Relaxed structures: Ni2GeO4

The amount of Sn in Ni2GeO4 was varied, by putting it in place of one Ni atom in cells of 56 and 14 atoms. In each cell the atoms and the lattice relaxed.

Sn substituting for Ni in Ni2GeO4 (Fd-3m), 6.25% Sn, spin-polarized, relaxed in r2SCAN:
{"group": "R-3m", "cell": {"a": 11.699, "c": 14.399}, "sites": [["Ge", "6c", 0, 0, 0.1233], ["Ge", "18h", 0.0045, 0.5023, 0.8728], ["Ni", "9d", 0, 0.5, 0.5], ["Ni", "18f", 0, 0.2497, 0], ["Ni", "18h", 0.0842, 0.1683, 0.6718], ["O", "6c", 0, 0, 0.2481], ["O", "18h", 0.0012, 0.5006, 0.251], ["O", "18h", 0.0835, 0.1669, 0.9169], ["O", "18h", 0.0841, 0.1682, 0.4158], ["O", "36i", 0.0003, 0.2507, 0.7508], ["Sn", "3b", 0, 0, 0.5]]}

Sn substituting for Ni in Ni2GeO4 (Fd-3m), 6.25% Sn, spin-polarized, relaxed in PBEsol:
{"group": "R-3m", "cell": {"a": 11.642, "c": 14.395}, "sites": [["Ge", "6c", 0, 0, 0.1232], ["Ge", "18h", 0.005, 0.5025, 0.872], ["Ni", "9d", 0, 0.5, 0.5], ["Ni", "18f", 0, 0.2497, 0], ["Ni", "18h", 0.084, 0.1679, 0.6722], ["O", "6c", 0, 0, 0.2492], ["O", "18h", 0.0016, 0.5008, 0.2526], ["O", "18h", 0.0834, 0.1667, 0.4153], ["O", "18h", 0.0846, 0.1692, 0.9173], ["O", "36i", 0.002, 0.2519, 0.7504], ["Sn", "3b", 0, 0, 0.5]]}

Sn substituting for Ni in Ni2GeO4 (Fd-3m), 25% Sn, spin-polarized, relaxed in r2SCAN:
{"group": "R-3m", "cell": {"a": 5.974, "c": 14.852}, "sites": [["Ge", "6c", 0, 0, 0.371], ["Ni", "9d", 0, 0.5, 0.5], ["O", "6c", 0, 0, 0.2481], ["O", "18h", 0.0035, 0.5018, 0.7505], ["Sn", "3a", 0, 0, 0]]}

Sn substituting for Ni in Ni2GeO4 (Fd-3m), 25% Sn, spin-polarized, relaxed in PBEsol:
{"group": "R-3m", "cell": {"a": 5.92, "c": 14.905}, "sites": [["Ge", "6c", 0, 0, 0.369], ["Ni", "9d", 0, 0.5, 0.5], ["O", "6c", 0, 0, 0.2464], ["O", "18h", 0.002, 0.501, 0.7508], ["Sn", "3a", 0, 0, 0]]}
